Relaxed structures: Al2SnSi3O11

In Al2SnSi3O11, every Al atom was replaced by Ga or In. Each began in the structure of Al2SnSi3O11, and the atoms and the lattice relaxed within its symmetry.

Ga2SnSi3O11 (P1), relaxed in rev-vdW-DF2 (VASP):
17
Lattice="5.291 -0.0404 -0.0726 2.498 4.7034 0.0028 1.5868 -0.0949 9.3815" pbc="T T T"
Ga 1.336 0.887 0.046
Ga 6.292 3.841 -0.004
O 2.737 4.223 0.338
O 2.872 0.524 1.149
O 5.819 2.332 1.118
Si 2.996 0.627 2.799
Si 5.687 2.25 2.75
O 4.312 1.504 3.221
O 5.65 3.782 3.338
O 1.672 1.41 3.366
O 3.214 0.544 5.738
O 7.921 3.771 5.716
O 5.615 2.621 6.348
Sn 3.695 2.307 6.43
Si 6.483 4.003 6.477
O 6.711 4.492 8.05
O 2.906 2.225 8.235

In2SnSi3O11 (P1), relaxed in rev-vdW-DF2 (VASP):
17
Lattice="5.3631 -0.1577 -0.3153 2.4263 4.7809 -0.4001 1.1739 -0.7205 9.2761" pbc="T T T"
In 6.06 3.614 -0.481
O 5.788 1.956 0.87
O 2.699 0.157 1.237
Si 5.712 1.945 2.53
Si 2.967 0.336 2.892
O 4.357 1.182 2.99
O 5.627 3.537 2.955
O 1.657 1.234 3.356
O 7.693 3.366 5.188
O 3.318 0.441 5.417
O 5.17 2.645 5.717
Si 6.25 3.854 5.762
Sn 3.401 2.157 6.442
O 7.203 1.339 7.358
O 4.073 -0.451 7.772
O 3.868 3.002 8.416
In 2.399 0.026 9.028

Ga2SnSi3O11 (P1), held on the lattice of Al2SnSi3O11, relaxed in r2SCAN+D3(BJ) (VASP):
17
Lattice="5.2336 -0.0048 -0.0204 2.502 4.6287 0.0124 1.6611 -0.112 9.2532" pbc="T T T"
Ga 1.352 0.876 0.043
Ga 6.272 3.809 0.043
O 2.752 4.163 0.377
O 2.868 0.557 1.165
O 5.764 2.323 1.155
Si 2.969 0.651 2.801
Si 5.627 2.247 2.769
O 4.247 1.546 3.25
O 1.636 1.381 3.357
O 5.63 3.757 3.351
O 7.937 3.726 5.642
O 3.21 0.504 5.69
Sn 3.769 2.251 6.3
O 5.675 2.537 6.292
Si 6.516 3.917 6.41
O 6.762 4.405 7.967
O 3.026 2.186 8.109

Ga2SnSi3O11 (P1), held on the lattice of Al2SnSi3O11, relaxed in rev-vdW-DF2 (VASP):
17
Lattice="5.2736 -0.0054 -0.0235 2.5206 4.6625 0.0172 1.6688 -0.101 9.3645" pbc="T T T"
Ga 1.342 0.879 0.047
Ga 6.321 3.844 0.045
O 2.779 4.171 0.387
O 2.881 0.568 1.167
O 5.795 2.346 1.159
Si 2.982 0.661 2.818
Si 5.66 2.269 2.788
O 4.267 1.567 3.271
O 1.635 1.388 3.385
O 5.673 3.79 3.383
O 8.014 3.76 5.73
O 3.251 0.517 5.759
Sn 3.808 2.272 6.409
O 5.732 2.558 6.381
Si 6.577 3.954 6.503
O 6.816 4.46 8.07
O 3.022 2.208 8.218
